Relaxed structures: Cr6Cu2CN

Biaxial strain was applied to Cr6Cu2CN in the (111) plane. Positive strain is tensile. The atoms and the rest of the lattice relaxed, so that the only stress is the imposed one.

Cr6Cu2CN (Fm-3m), +1.2% biaxial strain in the (111) plane, relaxed in PBEsol (our DFT code):
{"group": "R-3m", "cell": {"a": 5.378, "c": 12.837}, "sites": [["C", "3b", 0, 0, 0.5], ["Cr", "18h", 0.0019, 0.5009, 0.7498], ["Cu", "6c", 0, 0, 0.2501], ["N", "3a", 0, 0, 0]]}

Cr6Cu2CN (Fm-3m), +1.2% biaxial strain in the (111) plane, relaxed in r2SCAN (our DFT code):
{"group": "R-3m", "cell": {"a": 5.402, "c": 12.888}, "sites": [["C", "3b", 0, 0, 0.5], ["Cr", "18h", 0.0018, 0.5009, 0.7497], ["Cu", "6c", 0, 0, 0.2501], ["N", "3a", 0, 0, 0]]}

Cr6Cu2CN (Fm-3m), +2.4% biaxial strain in the (111) plane, relaxed in PBEsol (our DFT code):
{"group": "R-3m", "cell": {"a": 5.442, "c": 12.673}, "sites": [["C", "3b", 0, 0, 0.5], ["Cr", "18h", 0.0022, 0.5011, 0.7499], ["Cu", "6c", 0, 0, 0.2503], ["N", "3a", 0, 0, 0]]}

Cr6Cu2CN (Fm-3m), +2.4% biaxial strain in the (111) plane, relaxed in r2SCAN (our DFT code):
{"group": "R-3m", "cell": {"a": 5.467, "c": 12.722}, "sites": [["C", "3b", 0, 0, 0.5], ["Cr", "18h", 0.0022, 0.5011, 0.7499], ["Cu", "6c", 0, 0, 0.2502], ["N", "3a", 0, 0, 0]]}

Cr6Cu2CN (Fm-3m), +3.6% biaxial strain in the (111) plane, relaxed in PBEsol (our DFT code):
{"group": "R-3m", "cell": {"a": 5.506, "c": 12.516}, "sites": [["C", "3b", 0, 0, 0.5], ["Cr", "18h", 0.0024, 0.5012, 0.75], ["Cu", "6c", 0, 0, 0.2505], ["N", "3a", 0, 0, 0]]}

Cr6Cu2CN (Fm-3m), +3.6% biaxial strain in the (111) plane, relaxed in PBE (Quantum ESPRESSO) (doubtful):
{"group": "R-3m", "cell": {"a": 5.568, "c": 12.663}, "sites": [["C", "3b", 0, 0, 0.5], ["Cr", "18h", 0.0023, 0.5011, 0.7502], ["Cu", "6c", 0, 0, 0.2506], ["N", "3a", 0, 0, 0]]}

Cr6Cu2CN (Fm-3m), +3.6% biaxial strain in the (111) plane, relaxed in r2SCAN (our DFT code):
{"group": "R-3m", "cell": {"a": 5.531, "c": 12.562}, "sites": [["C", "3a", 0, 0, 0], ["Cr", "18h", 0.0025, 0.5012, 0.25], ["Cu", "6c", 0, 0, 0.2495], ["N", "3b", 0, 0, 0.5]]}

Cr6Cu2CN (Fm-3m), +3.6% biaxial strain in the (111) plane, other dimensions held, relaxed in PBEsol (our DFT code):
{"group": "R-3m", "cell": {"a": 5.506, "c": 13.018}, "sites": [["C", "3b", 0, 0, 0.5], ["Cr", "18h", 0.0022, 0.5011, 0.7498], ["Cu", "6c", 0, 0, 0.2502], ["N", "3a", 0, 0, 0]]}

Cr6Cu2CN (Fm-3m), +3.6% biaxial strain in the (111) plane, other dimensions held, relaxed in r2SCAN (our DFT code):
{"group": "R-3m", "cell": {"a": 5.531, "c": 13.076}, "sites": [["C", "3a", 0, 0, 0], ["Cr", "18h", 0.0022, 0.5011, 0.2496], ["Cu", "6c", 0, 0, 0.25], ["N", "3b", 0, 0, 0.5]]}
